Relaxed structures: Mn2NiSn

In Mn2NiSn, every Mn atom was replaced by Ti, Fe or Re. Each began in the structure of Mn2NiSn, and the atoms and the lattice relaxed within its symmetry.

Ti2NiSn (Ama2), held on the lattice of Mn2NiSn, relaxed in PBE:
{"group": "Ama2", "cell": {"a": 4.266, "b": 9.382, "c": 5.571}, "sites": [["Ni", "4b", 0.25, 0.0869, 0.738], ["Sn", "4b", 0.25, 0.3212, 0.0042], ["Ti", "4b", 0.25, 0.0775, 0.2679], ["Ti", "4b", 0.25, 0.3701, 0.49]]}
